Relaxed structures: NbSSe

Biaxial strain was applied to a sheet of NbSSe in its plane. Positive strain is tensile. Only the atoms relaxed in the strained cells.

A sheet of NbSSe, +0.5% biaxial strain in its plane, relaxed in PBEsol (GPAW):
3
Lattice="3.3765 0 0 -1.6883 2.9241 0 0 0 16.2901" pbc="T T F"
Se 1.688 0.975 6.533
Nb 0 0 8.251
S 1.688 0.975 9.741

A sheet of NbSSe, +1.5% biaxial strain in its plane, relaxed in PBEsol (GPAW):
3
Lattice="3.4101 0 0 -1.7051 2.9532 0 0 0 16.2901" pbc="T T F"
Se 1.705 0.984 6.543
Nb 0 0 8.252
S 1.705 0.984 9.73
